Relaxed structures: MoReTe4

Hydrostatic pressure was applied to MoReTe4. The atoms and the lattice relaxed at each pressure.

MoReTe4 (P-6m2), unstable to distortion according to a learned potential, relaxed in r2SCAN+rVV10 (VASP):
{"group": "P-6m2", "cell": {"a": 3.619, "c": 13.816}, "sites": [["Mo", "1b", 0, 0, 0.5], ["Re", "1c", "1/3", "2/3", 0], ["Te", "2g", 0, 0, 0.1213], ["Te", "2h", "1/3", "2/3", 0.372]]}

MoReTe4 (P-6m2), at 2 GPa, relaxed in r2SCAN+rVV10 (VASP):
{"group": "P-6m2", "cell": {"a": 3.578, "c": 13.433}, "sites": [["Mo", "1b", 0, 0, 0.5], ["Re", "1c", "1/3", "2/3", 0], ["Te", "2g", 0, 0, 0.126], ["Te", "2h", "1/3", "2/3", 0.3678]]}

MoReTe4 (P-6m2), at 2 GPa, relaxed in rev-vdW-DF2 (VASP):
{"group": "P-6m2", "cell": {"a": 3.539, "c": 13.421}, "sites": [["Mo", "1b", 0, 0, 0.5], ["Re", "1c", "1/3", "2/3", 0], ["Te", "2g", 0, 0, 0.1304], ["Te", "2h", "1/3", "2/3", 0.3654]]}

MoReTe4 (P-6m2), at 4 GPa, relaxed in r2SCAN+rVV10 (VASP):
{"group": "P-6m2", "cell": {"a": 3.539, "c": 13.23}, "sites": [["Mo", "1b", 0, 0, 0.5], ["Re", "1c", "1/3", "2/3", 0], ["Te", "2g", 0, 0, 0.1293], ["Te", "2h", "1/3", "2/3", 0.3651]]}

MoReTe4 (P-6m2), at 4 GPa, relaxed in rev-vdW-DF2 (VASP):
{"group": "P-6m2", "cell": {"a": 3.487, "c": 13.288}, "sites": [["Mo", "1b", 0, 0, 0.5], ["Re", "1c", "1/3", "2/3", 0], ["Te", "2g", 0, 0, 0.1342], ["Te", "2h", "1/3", "2/3", 0.3631]]}

MoReTe4 (P-6m2), at 6 GPa, relaxed in r2SCAN+rVV10 (VASP):
{"group": "P-6m2", "cell": {"a": 3.496, "c": 13.113}, "sites": [["Mo", "1b", 0, 0, 0.5], ["Re", "1c", "1/3", "2/3", 0], ["Te", "2g", 0, 0, 0.1323], ["Te", "2h", "1/3", "2/3", 0.3633]]}

MoReTe4 (P-6m2), at 6 GPa, relaxed in rev-vdW-DF2 (VASP):
{"group": "P-6m2", "cell": {"a": 3.444, "c": 13.196}, "sites": [["Mo", "1b", 0, 0, 0.5], ["Re", "1c", "1/3", "2/3", 0], ["Te", "2g", 0, 0, 0.1372], ["Te", "2h", "1/3", "2/3", 0.3614]]}

MoReTe4 (P-6m2), at 6 GPa, relaxed in LDA (GPAW):
{"group": "P-6m2", "cell": {"a": 3.374, "c": 12.97}, "sites": [["Mo", "1b", 0, 0, 0.5], ["Re", "1c", "1/3", "2/3", 0], ["Te", "2g", 0, 0, 0.1384], ["Te", "2h", "1/3", "2/3", 0.3606]]}
